Relaxed structures: TaNb2VO10

Hydrostatic pressure was applied to TaNb2VO10. The atoms and the lattice relaxed at each pressure.

TaNb2VO10 (Pm), unstable to distortion according to a learned potential, relaxed in r2SCAN (VASP):
{"group": "Pm", "cell": {"a": 3.825, "b": 3.773, "c": 12.854, "beta": 91.42}, "sites": [["Nb", "1a", 0.2129, 0, 0.6099], ["Nb", "1a", 0.7302, 0, 0.3938], ["O", "1a", 0.1961, 0, 0.7538], ["O", "1a", 0.2108, 0, 0.4323], ["O", "1a", 0.2991, 0, 0.0731], ["O", "1a", 0.7293, 0, 0.5623], ["O", "1a", 0.7697, 0, 0.2418], ["O", "1a", 0.7862, 0, 0.944], ["O", "1b", 0.2663, 0.5, 0.5979], ["O", "1b", 0.3219, 0.5, 0.8943], ["O", "1b", 0.6675, 0.5, 0.3828], ["O", "1b", 0.7935, 0.5, 0.1001], ["Ta", "1a", 0.2677, 0, 0.9059], ["V", "1a", 0.7489, 0, 0.108]]}

TaNb2VO10 (Pm), unstable to distortion according to a learned potential, relaxed in PBE (VASP):
{"group": "Pm", "cell": {"a": 3.856, "b": 3.802, "c": 12.956, "beta": 91.57}, "sites": [["Nb", "1a", 0.2185, 0, 0.6099], ["Nb", "1a", 0.7349, 0, 0.3947], ["O", "1a", 0.2077, 0, 0.753], ["O", "1a", 0.2153, 0, 0.4311], ["O", "1a", 0.2967, 0, 0.0726], ["O", "1a", 0.7345, 0, 0.5624], ["O", "1a", 0.7584, 0, 0.2423], ["O", "1a", 0.7815, 0, 0.9422], ["O", "1b", 0.2672, 0.5, 0.598], ["O", "1b", 0.3087, 0.5, 0.8941], ["O", "1b", 0.6793, 0.5, 0.3837], ["O", "1b", 0.7903, 0.5, 0.101], ["Ta", "1a", 0.2641, 0, 0.9059], ["V", "1a", 0.7428, 0, 0.1089]]}

TaNb2VO10 (Pm), at 1.5 GPa, relaxed in r2SCAN (VASP):
{"group": "Pm", "cell": {"a": 3.808, "b": 3.751, "c": 12.817, "beta": 91.58}, "sites": [["Nb", "1a", 0.1981, 0, 0.6111], ["Nb", "1a", 0.7145, 0, 0.394], ["O", "1a", 0.1743, 0, 0.7546], ["O", "1a", 0.1957, 0, 0.4335], ["O", "1a", 0.3117, 0, 0.0729], ["O", "1a", 0.7156, 0, 0.5618], ["O", "1a", 0.7844, 0, 0.2424], ["O", "1a", 0.7998, 0, 0.9454], ["O", "1b", 0.2612, 0.5, 0.5991], ["O", "1b", 0.3454, 0.5, 0.8904], ["O", "1b", 0.6429, 0.5, 0.379], ["O", "1b", 0.8094, 0.5, 0.1007], ["Ta", "1a", 0.2801, 0, 0.9063], ["V", "1a", 0.767, 0, 0.1088]]}

TaNb2VO10 (Pm), at 1.5 GPa, relaxed in PBE (VASP):
{"group": "Pm", "cell": {"a": 3.841, "b": 3.786, "c": 12.92, "beta": 91.53}, "sites": [["Nb", "1a", 0.2109, 0, 0.6106], ["Nb", "1a", 0.7274, 0, 0.3949], ["O", "1a", 0.1954, 0, 0.7534], ["O", "1a", 0.2086, 0, 0.4317], ["O", "1a", 0.3015, 0, 0.0727], ["O", "1a", 0.7275, 0, 0.5623], ["O", "1a", 0.7658, 0, 0.2425], ["O", "1a", 0.7883, 0, 0.9432], ["O", "1b", 0.2648, 0.5, 0.5982], ["O", "1b", 0.3229, 0.5, 0.8921], ["O", "1b", 0.6673, 0.5, 0.3817], ["O", "1b", 0.7975, 0.5, 0.1012], ["Ta", "1a", 0.2704, 0, 0.9063], ["V", "1a", 0.7518, 0, 0.1092]]}

TaNb2VO10 (Pm), at 3 GPa, relaxed in r2SCAN (VASP):
{"group": "Pm", "cell": {"a": 3.77, "b": 3.688, "c": 12.715, "beta": 95.3}, "sites": [["Nb", "1a", 0.2046, 0, 0.6133], ["Nb", "1a", 0.6772, 0, 0.3895], ["O", "1a", 0.0892, 0, 0.7524], ["O", "1a", 0.1715, 0, 0.4394], ["O", "1a", 0.3372, 0, 0.0727], ["O", "1a", 0.7161, 0, 0.5551], ["O", "1a", 0.7996, 0, 0.947], ["O", "1a", 0.8384, 0, 0.2462], ["O", "1b", 0.3233, 0.5, 0.6214], ["O", "1b", 0.3518, 0.5, 0.882], ["O", "1b", 0.5725, 0.5, 0.3646], ["O", "1b", 0.8484, 0.5, 0.1031], ["Ta", "1a", 0.2663, 0, 0.9028], ["V", "1a", 0.804, 0, 0.1105]]}

TaNb2VO10 (Pm), at 3 GPa, relaxed in PBE (VASP):
{"group": "Pm", "cell": {"a": 3.825, "b": 3.764, "c": 12.879, "beta": 91.71}, "sites": [["Nb", "1a", 0.1973, 0, 0.6114], ["Nb", "1a", 0.7128, 0, 0.3947], ["O", "1a", 0.1744, 0, 0.7543], ["O", "1a", 0.1944, 0, 0.433], ["O", "1a", 0.3134, 0, 0.0727], ["O", "1a", 0.715, 0, 0.5618], ["O", "1a", 0.7807, 0, 0.243], ["O", "1a", 0.8007, 0, 0.9446], ["O", "1b", 0.2612, 0.5, 0.5996], ["O", "1b", 0.3452, 0.5, 0.889], ["O", "1b", 0.6427, 0.5, 0.3785], ["O", "1b", 0.8125, 0.5, 0.1016], ["Ta", "1a", 0.2813, 0, 0.9064], ["V", "1a", 0.7685, 0, 0.1096]]}

TaNb2VO10 (Pm), at 4.5 GPa, relaxed in r2SCAN (VASP):
{"group": "Pm", "cell": {"a": 3.747, "b": 3.657, "c": 12.626, "beta": 96.61}, "sites": [["Nb", "1a", 0.2089, 0, 0.6144], ["Nb", "1a", 0.6609, 0, 0.3874], ["O", "1a", 0.0588, 0, 0.7506], ["O", "1a", 0.1622, 0, 0.4417], ["O", "1a", 0.3473, 0, 0.0731], ["O", "1a", 0.7135, 0, 0.5529], ["O", "1a", 0.8006, 0, 0.9476], ["O", "1a", 0.8581, 0, 0.249], ["O", "1b", 0.341, 0.5, 0.629], ["O", "1b", 0.3556, 0.5, 0.878], ["O", "1b", 0.5464, 0.5, 0.3583], ["O", "1b", 0.8653, 0.5, 0.1048], ["Ta", "1a", 0.262, 0, 0.9011], ["V", "1a", 0.8194, 0, 0.112]]}

TaNb2VO10 (Pm), at 4.5 GPa, relaxed in PBE (VASP):
{"group": "Pm", "cell": {"a": 3.793, "b": 3.713, "c": 12.805, "beta": 94.35}, "sites": [["Nb", "1a", 0.1957, 0, 0.613], ["Nb", "1a", 0.6828, 0, 0.3914], ["O", "1a", 0.1074, 0, 0.7535], ["O", "1a", 0.1727, 0, 0.4376], ["O", "1a", 0.3353, 0, 0.0722], ["O", "1a", 0.7116, 0, 0.5568], ["O", "1a", 0.805, 0, 0.9464], ["O", "1a", 0.8216, 0, 0.2455], ["O", "1b", 0.3052, 0.5, 0.6158], ["O", "1b", 0.3573, 0.5, 0.882], ["O", "1b", 0.5853, 0.5, 0.3679], ["O", "1b", 0.8449, 0.5, 0.1033], ["Ta", "1a", 0.2759, 0, 0.9039], ["V", "1a", 0.7991, 0, 0.1108]]}

TaNb2VO10 (Pm), at 6 GPa, relaxed in r2SCAN (VASP):
{"group": "Pm", "cell": {"a": 3.73, "b": 3.635, "c": 12.561, "beta": 97.37}, "sites": [["Nb", "1a", 0.2106, 0, 0.6153], ["Nb", "1a", 0.6504, 0, 0.3862], ["O", "1a", 0.0407, 0, 0.7496], ["O", "1a", 0.1561, 0, 0.443], ["O", "1a", 0.3542, 0, 0.0735], ["O", "1a", 0.7106, 0, 0.5515], ["O", "1a", 0.8016, 0, 0.948], ["O", "1a", 0.8697, 0, 0.2508], ["O", "1b", 0.3495, 0.5, 0.6333], ["O", "1b", 0.3589, 0.5, 0.8756], ["O", "1b", 0.5303, 0.5, 0.3543], ["O", "1b", 0.8771, 0.5, 0.1059], ["Ta", "1a", 0.2603, 0, 0.9], ["V", "1a", 0.83, 0, 0.1128]]}

TaNb2VO10 (Pm), at 6 GPa, relaxed in PBE (VASP):
{"group": "Pm", "cell": {"a": 3.767, "b": 3.673, "c": 12.703, "beta": 96.24}, "sites": [["Nb", "1a", 0.2036, 0, 0.6144], ["Nb", "1a", 0.6622, 0, 0.3886], ["O", "1a", 0.065, 0, 0.7512], ["O", "1a", 0.1614, 0, 0.4411], ["O", "1a", 0.3482, 0, 0.0723], ["O", "1a", 0.7108, 0, 0.5537], ["O", "1a", 0.8044, 0, 0.9472], ["O", "1a", 0.8479, 0, 0.2486], ["O", "1b", 0.3341, 0.5, 0.6272], ["O", "1b", 0.3599, 0.5, 0.877], ["O", "1b", 0.5496, 0.5, 0.36], ["O", "1b", 0.8669, 0.5, 0.1052], ["Ta", "1a", 0.2677, 0, 0.9013], ["V", "1a", 0.8182, 0, 0.1122]]}
